Relaxed structures: La3YO6

Films of La3YO6 with (11-20) faces were cut to different thicknesses. Each has the bulk's composition, and bare surfaces. The in-plane lattice was held at the bulk's, and all atoms relaxed.

The (11-20) surface of La3YO6 (P3m1), 3.8 Å film, relaxed in PBEsol:
20
Lattice="11.946 0 0 0 6.6606 0 0 0 14.9228" pbc="T T F"
O 9.839 5.491 6.308
O 3.755 5.55 6.402
O 8.291 3.258 6.582
O 2.117 3.359 6.555
La 7.554 5.526 6.57
La 1.458 5.598 6.568
La 4.456 3.24 6.687
O 11.812 1.319 6.911
Y 10.453 3.295 6.936
O 5.969 1.108 7.019
O 5.969 4.439 7.904
O 11.812 4.649 8.012
Y 10.453 6.625 7.987
La 4.456 6.57 8.236
O 8.291 6.588 8.341
O 2.117 0.029 8.368
La 7.554 2.196 8.353
La 1.458 2.267 8.355
O 3.755 2.22 8.52
O 9.839 2.161 8.615

The (11-20) surface of La3YO6 (P3m1), 5.8 Å film, relaxed in PBEsol:
30
Lattice="11.946 0 0 0 6.6606 0 0 0 16.8455" pbc="T T F"
O 8.15 3.302 6.279
O 1.929 3.403 6.275
La 4.1 3.317 6.353
O 3.747 5.432 6.444
Y 10.222 3.167 6.534
O 10.092 5.271 6.599
La 7.655 5.59 6.609
La 1.369 5.702 6.593
O 6.162 0.818 6.897
O 11.805 1.127 6.887
O 8.427 0.027 8.423
O 2.181 0.131 8.423
La 7.335 2.235 8.423
La 1.238 2.334 8.423
O 9.793 2.419 8.423
O 3.817 2.514 8.423
O 0.347 4.732 8.423
O 6.388 4.66 8.423
La 4.597 6.628 8.423
Y 10.579 6.631 8.423
O 6.162 0.818 9.948
O 11.805 1.127 9.959
O 10.092 5.271 10.246
La 7.655 5.59 10.236
Y 10.222 3.167 10.312
La 1.369 5.702 10.253
O 3.747 5.432 10.401
La 4.1 3.317 10.492
O 8.15 3.302 10.566
O 1.929 3.403 10.571

The (11-20) surface of La3YO6 (P3m1), 7.7 Å film, relaxed in PBEsol:
40
Lattice="11.946 0 0 0 6.6606 0 0 0 18.7683" pbc="T T F"
O 3.713 5.488 6.296
O 2.11 3.312 6.453
O 8.341 3.317 6.494
La 1.438 5.455 6.505
La 7.701 5.487 6.47
O 9.996 5.461 6.541
La 4.419 3.242 6.556
O 5.871 1.294 6.814
Y 10.485 3.273 6.937
O 11.681 1.357 6.956
O 6.073 4.477 7.997
La 4.498 6.593 8.149
O 8.123 0.028 8.272
Y 10.393 0.082 8.276
La 7.412 2.29 8.336
O 0.039 4.365 8.333
O 2.085 6.583 8.274
La 1.427 2.199 8.413
O 3.859 2.264 8.498
O 9.795 2.259 8.667
O 9.795 5.589 10.101
O 3.859 5.594 10.27
O 0.039 1.035 10.435
La 1.427 5.53 10.355
La 7.412 5.621 10.432
O 2.085 3.253 10.494
O 8.123 3.358 10.497
Y 10.393 3.412 10.492
La 4.498 3.263 10.619
O 6.073 1.146 10.771
O 11.681 4.687 11.813
Y 10.485 6.603 11.831
O 5.871 4.624 11.954
O 9.996 2.131 12.227
La 4.419 6.573 12.212
La 1.438 2.125 12.264
La 7.701 2.157 12.298
O 2.11 6.642 12.316
O 8.341 6.647 12.274
O 3.713 2.158 12.473
